Relaxed structures: Cu2ZnGeTe4

In Cu2ZnGeTe4, every Cu atom was replaced by Ag or Au. Each began in the structure of Cu2ZnGeTe4, and the atoms and the lattice relaxed within its symmetry.

Cu2ZnGeTe4 (I-4), relaxed in BEEF-vdW (VASP):
{"group": "I-4", "cell": {"a": 6.144, "c": 12.235}, "sites": [["Cu", "2a", 0, 0, 0], ["Cu", "2d", 0, 0.5, 0.75], ["Ge", "2c", 0, 0.5, 0.25], ["Te", "8g", 0.2393, 0.2489, 0.8763], ["Zn", "2b", 0, 0, 0.5]]}

Au2ZnGeTe4 (I-4), relaxed in BEEF-vdW (VASP):
{"group": "I-4", "cell": {"a": 6.381, "c": 12.501}, "sites": [["Au", "2a", 0, 0, 0], ["Au", "2d", 0, 0.5, 0.75], ["Ge", "2c", 0, 0.5, 0.25], ["Te", "8g", 0.2392, 0.2517, 0.3757], ["Zn", "2b", 0, 0, 0.5]]}
